Crystal record: EuMn2CSi (Cmcm)

The starting structure is that of DyRu2SiC (Cmcm), with Dy replaced by Eu, and Ru replaced by Mn.

Method
VASP relaxed the atoms and the lattice in PBE+U, with PBE PAW potentials (C, Si, Mn_pv, Eu), a 520 eV cutoff, Gaussian smearing of 0.1 eV, U = 6 eV on Eu f and 7×7×4 k-points along the computed cell's own vectors. The spins are collinear and spin–orbit coupling is left out, so no moment has an orbital part. An atom's moment is the part within a sphere round it, so the atoms' moments needn't add up to the cell's. In a test, such moments on V to Ni lay typically 0.2 to 0.4 μB from measured ordered moments.

Computing times, on virtual CPUs of a shared Intel Xeon server
Method | k-points | Work | Runs | Total CPU time
PBE+U (VASP) | 7×7×4 | 1 cell of 10 atoms, relaxed | 7 | 17 h
A total includes any relaxation, mostly from another method's geometry, and further runs for band edges, spin states, other properties or references, whose cells and meshes can differ.

The PBE+U formation energy is against the pure elements, each relaxed by the same method, and has no fitted corrections. In a test on known compounds, such values lay typically 0.05 eV per atom from measured enthalpies, and over 0.18 in one case of ten. It doesn't show whether the crystal is stable against other compounds.

Structure
The crystal is orthorhombic, Cmcm (No. 63), with a = 3.917 Å, b = 10.657 Å, c = 7.034 Å. These and the sites are of the conventional cell, and the computed one has 10 atoms.

Element | Site | Position | Spin moment in PBE+U (μB)
C | 4b | 0, 1/2, 0 | 0.15
Si | 4c | 0, 0.2318, 1/4 | 0.07
Mn | 8f | 0, 2/3, 0.0650 | −1.70
Eu | 4c | 0, 0.0472, 3/4 | 6.60

Results
Property | Method and value
Net spin moment of the 10-atom cell | PBE+U gives 7.59 μB
Formation energy | PBE+U gives −0.165 eV/atom
Volume | PBE+U gives 14.68 Å³ per atom

In PBE+U the state given has antiparallel spins that don't cancel, and no gap or one of under 0.1 eV. Its spins started with sizes of 4 μB on Mn and 7 μB on Eu. The crystal was relaxed from a start with the spin of Eu opposed to those of the 3d metals. No other order was tried, so the true one is left open. The relaxation kept the symmetry of the atoms and their starting spins. Any distortions of under 0.02 Å were then averaged out.